Relaxed structures: In2AlAs2Sb

The amount of Cd in In2AlAs2Sb was varied, by putting it in place of one In atom (next to 3 As and 1 Sb) in cells of 24 and 12 atoms. In each cell the atoms and the lattice relaxed.

In2AlAs2Sb (P3m1), relaxed in PBE+D3(BJ) (VASP):
{"group": "P3m1", "cell": {"a": 4.313, "c": 10.625}, "sites": [["Al", "1a", 0, 0, 0.2502], ["As", "1a", 0, 0, 0.0194], ["As", "1b", "1/3", "2/3", 0.3127], ["In", "1b", "1/3", "2/3", 0.5616], ["In", "1c", "2/3", "1/3", 0.9354], ["Sb", "1c", "2/3", "1/3", 0.6708]]}

In2AlAs2Sb (P3m1), relaxed in LDA (CP2K):
{"group": "P3m1", "cell": {"a": 4.277, "c": 10.501}, "sites": [["Al", "1a", 0, 0, 0.2502], ["As", "1a", 0, 0, 0.0185], ["As", "1b", "1/3", "2/3", 0.3135], ["In", "1b", "1/3", "2/3", 0.5629], ["In", "1c", "2/3", "1/3", 0.9348], ["Sb", "1c", "2/3", "1/3", 0.6701]]}

Cd substituting for In (next to 3 As and 1 Sb) in In2AlAs2Sb (P3m1), 12.5% Cd, relaxed in r2SCAN (VASP):
{"group": "P3m1", "cell": {"a": 8.573, "c": 10.726}, "sites": [["Al", "1c", "2/3", "1/3", 0.2458], ["Al", "3d", 0.1678, 0.3356, 0.2462], ["As", "1b", "1/3", "2/3", 0.3165], ["As", "1c", "2/3", "1/3", 0.0176], ["As", "3d", 0.1651, 0.3302, 0.0198], ["As", "3d", 0.334, 0.167, 0.3113], ["Cd", "1a", 0, 0, 0.9359], ["In", "1b", "1/3", "2/3", 0.5614], ["In", "3d", 0.005, 0.5025, 0.9412], ["In", "3d", 0.3308, 0.1654, 0.5563], ["Sb", "1a", 0, 0, 0.6744], ["Sb", "3d", 0.5012, 0.0023, 0.6748]]}

Cd substituting for In (next to 3 As and 1 Sb) in In2AlAs2Sb (P3m1), 12.5% Cd, relaxed in PBEsol (GPAW):
{"group": "P3m1", "cell": {"a": 8.533, "c": 10.651}, "sites": [["Al", "1c", "2/3", "1/3", 0.2467], ["Al", "3d", 0.1679, 0.3359, 0.2468], ["As", "1b", "1/3", "2/3", 0.3174], ["As", "1c", "2/3", "1/3", 0.0165], ["As", "3d", 0.1644, 0.3289, 0.0182], ["As", "3d", 0.3337, 0.1668, 0.3115], ["Cd", "1a", 0, 0, 0.9355], ["In", "1b", "1/3", "2/3", 0.5629], ["In", "3d", 0.005, 0.5025, 0.9403], ["In", "3d", 0.3301, 0.165, 0.5568], ["Sb", "1a", 0, 0, 0.6759], ["Sb", "3d", 0.5015, 0.003, 0.6748]]}

Cd substituting for In (next to 3 As and 1 Sb) in In2AlAs2Sb (P3m1), 12.5% Cd, relaxed in PBE+D3(BJ) (VASP):
{"group": "P3m1", "cell": {"a": 8.553, "c": 10.713}, "sites": [["Al", "1c", "2/3", "1/3", 0.2463], ["Al", "3d", 0.168, 0.3359, 0.2468], ["As", "1b", "1/3", "2/3", 0.3163], ["As", "1c", "2/3", "1/3", 0.0178], ["As", "3d", 0.1645, 0.3291, 0.02], ["As", "3d", 0.3338, 0.1669, 0.31], ["Cd", "1a", 0, 0, 0.9354], ["In", "1b", "1/3", "2/3", 0.5618], ["In", "3d", 0.0052, 0.5026, 0.9411], ["In", "3d", 0.3303, 0.1652, 0.5554], ["Sb", "1a", 0, 0, 0.6755], ["Sb", "3d", 0.5016, 0.0032, 0.6756]]}

Cd substituting for In (next to 3 As and 1 Sb) in In2AlAs2Sb (P3m1), 12.5% Cd, relaxed in LDA (CP2K):
{"group": "P3m1", "cell": {"a": 8.484, "c": 10.582}, "sites": [["Al", "1c", "2/3", "1/3", 0.2466], ["Al", "3d", 0.1679, 0.3358, 0.2468], ["As", "1b", "1/3", "2/3", 0.3167], ["As", "1c", "2/3", "1/3", 0.0172], ["As", "3d", 0.1644, 0.3289, 0.0189], ["As", "3d", 0.3338, 0.1669, 0.311], ["Cd", "1a", 0, 0, 0.9358], ["In", "1b", "1/3", "2/3", 0.5628], ["In", "3d", 0.005, 0.5025, 0.9402], ["In", "3d", 0.3302, 0.1651, 0.557], ["Sb", "1a", 0, 0, 0.6755], ["Sb", "3d", 0.5014, 0.0028, 0.6746]]}

Cd substituting for In (next to 3 As and 1 Sb) in In2AlAs2Sb (P3m1), 25% Cd, relaxed in r2SCAN (VASP):
12
Lattice="4.2618 0 0 -2.1309 3.6909 0 0 0 21.6558" pbc="T T T"
As 0 0 0.204
Al 0 0 2.659
As 0 2.461 3.358
In 0 2.461 6.006
Sb 2.131 1.23 7.33
Cd 2.131 1.23 10.213
As 0 0 11.088
Al 0 0 13.499
As 0 2.461 14.248
In 0 2.461 16.857
Sb 2.131 1.23 18.12
In 2.131 1.23 20.939

Cd substituting for In (next to 3 As and 1 Sb) in In2AlAs2Sb (P3m1), 25% Cd, relaxed in PBEsol (GPAW):
12
Lattice="4.2396 0 0 -2.1198 3.6716 0 0 0 21.5055" pbc="T T T"
As 0 0 0.2
Al 0 0 2.658
As 0 2.448 3.355
In 0 2.448 5.987
Sb 2.12 1.224 7.305
Cd 2.12 1.224 10.137
As 0 0 10.973
Al 0 0 13.391
As 0 2.448 14.138
In 0 2.448 16.734
Sb 2.12 1.224 17.992
In 2.12 1.224 20.788

Cd substituting for In (next to 3 As and 1 Sb) in In2AlAs2Sb (P3m1), 25% Cd, relaxed in PBE+D3(BJ) (VASP):
12
Lattice="4.248 0 0 -2.124 3.6789 0 0 0 21.6412" pbc="T T T"
As 0 0 0.217
Al 0 0 2.671
As 0 2.453 3.359
In 0 2.453 6.006
Sb 2.124 1.226 7.351
Cd 2.124 1.226 10.204
As 0 0 11.068
Al 0 0 13.48
As 0 2.453 14.215
In 0 2.453 16.826
Sb 2.124 1.226 18.114
In 2.124 1.226 20.926

Cd substituting for In (next to 3 As and 1 Sb) in In2AlAs2Sb (P3m1), 25% Cd, relaxed in LDA (CP2K):
12
Lattice="4.2157 0 0 -2.1078 3.6509 0 0 0 21.3667" pbc="T T T"
As 0 0 0.205
Al 0 0 2.64
As 0 2.434 3.326
In 0 2.434 5.946
Sb 2.108 1.217 7.253
Cd 2.108 1.217 10.072
As 0 0 10.912
Al 0 0 13.307
As 0 2.434 14.041
In 0 2.434 16.628
Sb 2.108 1.217 17.874
In 2.108 1.217 20.655
